Tetragonal Fe4IrNi4 from first principles

Fe4IrNi4 was built from Co5Ni4 (I4/mmm) by replacing Co by Ir, then replacing 80% of the Ir by Fe in an ordered pattern.

Method
Structure relaxed by r2SCAN in the program VASP. Relaxed separately: PBEsol (VASP) and the machine-learned potential MACE-MPA-0.

Computing times, on virtual CPUs of a shared Intel Xeon server
Method | k-points | One run
r2SCAN (VASP) | 9×9×9 | not given
PBEsol (VASP) | 9×9×9 | not given
MACE-MPA-0 | n/a | under 1 s on 1 CPU
PBEsol+DMFT (w2dynamics) | 10×10×10 | 16 min on 8 CPUs
One run is the wall time to compute the 9-atom cell from scratch, at fixed geometry with those k-points, plus any analysis of its bands, orbitals and charges, which differs between methods. DMFT's k-points and times are for primitive cells, which can have fewer atoms, and one run covers its bands and all the iterations of its loop.

r2SCAN tends to overstate a metal's moments. The density of states is a broadened average over interpolated bands, and can be 20% or more from the value at the Fermi level itself. Bulk Fe4IrNi4 was computed with parallel spins. At its relaxed geometry under PBEsol, one antiparallel start ends about 25 meV per magnetic atom higher, and no other order was tried. That test may not hold for r2SCAN, which finds much larger moments.

Properties
Property | Method and value
Formation energy (eV/atom) | r2SCAN gives −0.052, PBEsol gives 0.000, MACE-MPA-0 gives −0.029
Spin moment per atom (μB) | r2SCAN gives 1.73, PBEsol gives 1.41
Volume per atom (Å³) | r2SCAN gives 11.73, PBEsol gives 11.18, MACE-MPA-0 gives 11.93
Bulk modulus (GPa) | MACE-MPA-0 gives 180
Density of states within 0.4 eV of E_F (states/eV per atom) | r2SCAN gives 0.81, PBEsol gives 1.25

It has no band gap in r2SCAN, and the states at the Fermi level are mainly Ni d and Fe d. Dynamical mean-field theory (PBEsol+DMFT in w2dynamics; U = 6.6 eV and J = 0.82 eV on Fe d; U = 8.5 eV and J = 0.93 eV on Ni d) describes the paramagnet at 600 K. Such results depend on U and J. The paramagnet is a bad metal, in which d electrons of Fe scatter too strongly to form quasiparticles, so it has no mass enhancement. It has unscreened d moments of up to 2.2 μB.

Stability
At 0 K, MACE-MPA-0 finds no imaginary vibration in a supercell of 72 atoms. Its r2SCAN energy of mixing from Ir5Ni4 and Fe5Ni4 in the I4/mmm structure is −44 meV/atom.

Structure
The crystal is tetragonal (I4/mmm). Its primitive cell in extended XYZ format, in Å:
9
Lattice="1.7618 0 5.473 1.7618 0 -5.473 -1.7618 5.473 0" pbc="T T T"
Ir 0 0 0
Fe 0 3.598 0
Fe 1.762 1.875 0
Fe 1.762 0 -1.875
Fe 1.762 0 1.875
Ni 0 1.858 -1.858
Ni 0 3.615 -3.615
Ni 0 1.858 1.858
Ni 0 3.615 3.615